Relaxed structures: InGa2Sn

In InGa2Sn, every Sn atom was replaced by Al, Zn or Ge. Each began in the structure of InGa2Sn, and the atoms and the lattice relaxed within its symmetry.

InGa2Sn (P4/mmm), relaxed in PBEsol (our DFT code):
{"group": "P4/mmm", "cell": {"a": 5.313, "c": 3.128}, "sites": [["Ga", "2e", 0, 0.5, 0.5], ["In", "1a", 0, 0, 0], ["Sn", "1c", 0.5, 0.5, 0]]}

InGa2Sn (P4/mmm), relaxed in WC (GPAW):
{"group": "P4/mmm", "cell": {"a": 5.315, "c": 3.127}, "sites": [["Ga", "2e", 0, 0.5, 0.5], ["In", "1a", 0, 0, 0], ["Sn", "1c", 0.5, 0.5, 0]]}

InGa2Sn (P4/mmm), relaxed in OFR2 (VASP):
{"group": "P4/mmm", "cell": {"a": 5.317, "c": 3.114}, "sites": [["Ga", "2e", 0, 0.5, 0.5], ["In", "1a", 0, 0, 0], ["Sn", "1c", 0.5, 0.5, 0]]}

InGa2Sn (P4/mmm), relaxed in HSE06 (our DFT code):
{"group": "P4/mmm", "cell": {"a": 5.51, "c": 3.035}, "sites": [["Ga", "2e", 0, 0.5, 0.5], ["In", "1a", 0, 0, 0], ["Sn", "1c", 0.5, 0.5, 0]]}

InGa2Al (P4/mmm), unstable to distortion according to a learned potential, relaxed in PBEsol (our DFT code):
{"group": "P4/mmm", "cell": {"a": 4.221, "c": 4.341}, "sites": [["Al", "1c", 0.5, 0.5, 0], ["Ga", "2e", 0, 0.5, 0.5], ["In", "1a", 0, 0, 0]]}

InGa2Al (P4/mmm), unstable to distortion according to a learned potential, relaxed in WC (GPAW):
{"group": "P4/mmm", "cell": {"a": 4.229, "c": 4.354}, "sites": [["Al", "1c", 0.5, 0.5, 0], ["Ga", "2e", 0, 0.5, 0.5], ["In", "1a", 0, 0, 0]]}

InGa2Al (P4/mmm), unstable to distortion according to a learned potential, relaxed in OFR2 (VASP):
{"group": "P4/mmm", "cell": {"a": 4.221, "c": 4.3}, "sites": [["Al", "1c", 0.5, 0.5, 0], ["Ga", "2e", 0, 0.5, 0.5], ["In", "1a", 0, 0, 0]]}

InGa2Al (P4/mmm), unstable to distortion according to a learned potential, relaxed in HSE06 (our DFT code) (doubtful: it relaxed to a cell whose proportions differ from the given one's by over 8%):
{"group": "P4/mmm", "cell": {"a": 4.393, "c": 4.113}, "sites": [["Al", "1c", 0.5, 0.5, 0], ["Ga", "2e", 0, 0.5, 0.5], ["In", "1a", 0, 0, 0]]}

InGa2Zn (P4/mmm), unstable to distortion according to a learned potential, relaxed in PBEsol (our DFT code):
{"group": "P4/mmm", "cell": {"a": 4.889, "c": 3.247}, "sites": [["Ga", "2e", 0, 0.5, 0.5], ["In", "1a", 0, 0, 0], ["Zn", "1c", 0.5, 0.5, 0]]}

InGa2Zn (P4/mmm), unstable to distortion according to a learned potential, relaxed in WC (GPAW):
{"group": "P4/mmm", "cell": {"a": 4.892, "c": 3.252}, "sites": [["Ga", "2e", 0, 0.5, 0.5], ["In", "1a", 0, 0, 0], ["Zn", "1c", 0.5, 0.5, 0]]}

InGa2Zn (P4/mmm), unstable to distortion according to a learned potential, relaxed in OFR2 (VASP):
{"group": "P4/mmm", "cell": {"a": 4.886, "c": 3.228}, "sites": [["Ga", "2e", 0, 0.5, 0.5], ["In", "1a", 0, 0, 0], ["Zn", "1c", 0.5, 0.5, 0]]}

InGa2Zn (P4/mmm), unstable to distortion according to a learned potential, relaxed in HSE06 (our DFT code) (doubtful: it relaxed to a cell whose proportions differ from the given one's by over 8%):
{"group": "P4/mmm", "cell": {"a": 5.15, "c": 3.078}, "sites": [["Ga", "2e", 0, 0.5, 0.5], ["In", "1a", 0, 0, 0], ["Zn", "1c", 0.5, 0.5, 0]]}

InGa2Ge (P4/mmm), unstable to distortion according to a learned potential, relaxed in PBEsol (our DFT code):
{"group": "P4/mmm", "cell": {"a": 4.446, "c": 4.031}, "sites": [["Ga", "2e", 0, 0.5, 0.5], ["Ge", "1c", 0.5, 0.5, 0], ["In", "1a", 0, 0, 0]]}

InGa2Ge (P4/mmm), unstable to distortion according to a learned potential, relaxed in WC (GPAW):
{"group": "P4/mmm", "cell": {"a": 4.45, "c": 4.035}, "sites": [["Ga", "2e", 0, 0.5, 0.5], ["Ge", "1c", 0.5, 0.5, 0], ["In", "1a", 0, 0, 0]]}

InGa2Ge (P4/mmm), unstable to distortion according to a learned potential, relaxed in OFR2 (VASP):
{"group": "P4/mmm", "cell": {"a": 4.457, "c": 3.985}, "sites": [["Ga", "2e", 0, 0.5, 0.5], ["Ge", "1c", 0.5, 0.5, 0], ["In", "1a", 0, 0, 0]]}

InGa2Ge (P4/mmm), unstable to distortion according to a learned potential, relaxed in HSE06 (our DFT code):
{"group": "P4/mmm", "cell": {"a": 4.551, "c": 3.989}, "sites": [["Ga", "2e", 0, 0.5, 0.5], ["Ge", "1c", 0.5, 0.5, 0], ["In", "1a", 0, 0, 0]]}

InGa2Zn (P4/mmm), held on the lattice of InGa2Sn, relaxed in r2SCAN (our DFT code):
{"group": "P4/mmm", "cell": {"a": 5.371, "c": 3.134}, "sites": [["Ga", "2e", 0, 0.5, 0.5], ["In", "1a", 0, 0, 0], ["Zn", "1c", 0.5, 0.5, 0]]}

InGa2Zn (P4/mmm), held on the lattice of InGa2Sn, relaxed in PBEsol (our DFT code):
{"group": "P4/mmm", "cell": {"a": 5.313, "c": 3.128}, "sites": [["Ga", "2e", 0, 0.5, 0.5], ["In", "1a", 0, 0, 0], ["Zn", "1c", 0.5, 0.5, 0]]}

InGa2Zn (P4/mmm), held on the lattice of InGa2Sn, relaxed in WC (GPAW):
{"group": "P4/mmm", "cell": {"a": 5.314, "c": 3.128}, "sites": [["Ga", "2e", 0, 0.5, 0.5], ["In", "1a", 0, 0, 0], ["Zn", "1c", 0.5, 0.5, 0]]}

InGa2Zn (P4/mmm), held on the lattice of InGa2Sn, relaxed in OFR2 (VASP):
{"group": "P4/mmm", "cell": {"a": 5.318, "c": 3.114}, "sites": [["Ga", "2e", 0, 0.5, 0.5], ["In", "1a", 0, 0, 0], ["Zn", "1c", 0.5, 0.5, 0]]}

InGa2Zn (P4/mmm), held on the lattice of InGa2Sn, relaxed in HSE06 (our DFT code):
{"group": "P4/mmm", "cell": {"a": 5.51, "c": 3.037}, "sites": [["Ga", "2e", 0, 0.5, 0.5], ["In", "1a", 0, 0, 0], ["Zn", "1c", 0.5, 0.5, 0]]}
